Computed properties of Rb8Pt2AsP3 (Cm)

This crystal was modelled from Rb4PtAs2 (R-3m) by replacing 75% of the As by P in an ordered pattern.

VASP relaxed the cell in r2SCAN, with PBE PAW potentials (P, As, Rb_sv, Pt), a 450 eV cutoff, Gaussian smearing of 0.1 eV. A copy was also relaxed with PBEsol (VASP).

Computing times, on virtual CPUs of a shared Intel Xeon server
Method | k-points | One run
r2SCAN (VASP) | 5×5×3 | 3.4 min on 8 CPUs
PBEsol (VASP) | 5×5×3 | 3.5 min on 4 CPUs
mTASK (VASP) | 5×5×3 | 5.9 min on 4 CPUs
One run is the wall time to compute the 14-atom cell from scratch, at fixed geometry with those k-points, plus any analysis of its bands, orbitals and charges, which differs between methods.

The formation energy's elemental references include orthorhombic P. The density of states is a broadened average over interpolated bands, and can be 20% or more from the value at the Fermi level itself. The k-mesh alone can make changes of about 3% in the density of states, so its trend here is hardly resolved.

data_Rb8Pt2AsP3
_symmetry_space_group_name_H-M 'Cm'
_symmetry_Int_Tables_number 8
_cell_length_a 18.612
_cell_length_b 5.832
_cell_length_c 10.1
_cell_angle_alpha 90
_cell_angle_beta 100.44
_cell_angle_gamma 90
loop_
_atom_site_label
_atom_site_fract_x
_atom_site_fract_y
_atom_site_fract_z
P1 0.8746 0 0.9568
P2 0.3781 0 0.4607
As1 0.1247 0 0.0422
P3 0.6226 0 0.5403
Rb1 0.6868 0 0.8915
Rb2 0.1875 0 0.3998
Rb3 0.317 0 0.1061
Rb4 0.8141 0 0.604
Rb5 0.9431 0 0.3138
Rb6 0.4433 0 0.815
Rb7 0.0554 0 0.6845
Rb8 0.5567 0 0.1864
Pt1 0.9959 0 0.9988
Pt2 0.5003 0 0.5001

Method | Formation energy (eV/atom) | Volume per atom (Å³) | Density of states within 0.4 eV of E_F (states/eV per atom)
r2SCAN | −0.470 | 38.50 | 0.70
PBEsol | −0.320 | 37.20 | 0.69

It has no band gap in r2SCAN, and the states at the Fermi level are mainly Pt d and P p. The hybrid HSE06 in the program VASP has no result, as it failed a test of convergence.

At 0 K, the machine-learned potential MACE-MPA-0 finds no imaginary vibration in a supercell of 28 atoms.